Relaxed structures: BiSBr

In BiSBr, every Br atom was replaced by Cl or I. Each began in the structure of BiSBr, and the atoms and the lattice relaxed within its symmetry.

BiSCl (Pnma), relaxed in r2SCAN+D4 (VASP):
{"group": "Pnma", "cell": {"a": 7.823, "b": 3.992, "c": 9.995}, "sites": [["Bi", "4c", 0.1366, 0.75, 0.1339], ["Cl", "4c", 0.0193, 0.75, 0.6934], ["S", "4c", 0.1784, 0.25, 0.9528]]}

BiSI (Pnma), relaxed in rev-vdW-DF2 (VASP):
{"group": "Pnma", "cell": {"a": 8.544, "b": 4.178, "c": 10.321}, "sites": [["Bi", "4c", 0.1345, 0.75, 0.1228], ["I", "4c", 0.0091, 0.75, 0.6694], ["S", "4c", 0.1607, 0.25, 0.949]]}

BiSI (Pnma), relaxed in r2SCAN+D4 (VASP):
{"group": "Pnma", "cell": {"a": 8.641, "b": 4.18, "c": 10.448}, "sites": [["Bi", "4c", 0.1259, 0.75, 0.1237], ["I", "4c", 0.0108, 0.75, 0.6726], ["S", "4c", 0.1589, 0.25, 0.9542]]}

BiSCl (Pnma), held on the lattice of BiSBr, relaxed in r2SCAN+D3(BJ) (VASP):
{"group": "Pnma", "cell": {"a": 8.243, "b": 4.057, "c": 9.851}, "sites": [["Bi", "4c", 0.1235, 0.75, 0.1385], ["Cl", "4c", 0.018, 0.75, 0.6903], ["S", "4c", 0.1711, 0.25, 0.9554]]}

BiSCl (Pnma), held on the lattice of BiSBr, relaxed in rev-vdW-DF2 (VASP):
{"group": "Pnma", "cell": {"a": 8.214, "b": 4.07, "c": 9.819}, "sites": [["Bi", "4c", 0.1275, 0.75, 0.1388], ["Cl", "4c", 0.0181, 0.75, 0.688], ["S", "4c", 0.1729, 0.25, 0.9533]]}

BiSCl (Pnma), held on the lattice of BiSBr, relaxed in r2SCAN+D4 (VASP):
{"group": "Pnma", "cell": {"a": 8.267, "b": 4.063, "c": 9.905}, "sites": [["Bi", "4c", 0.1217, 0.75, 0.1384], ["Cl", "4c", 0.02, 0.75, 0.6919], ["S", "4c", 0.1711, 0.25, 0.9566]]}
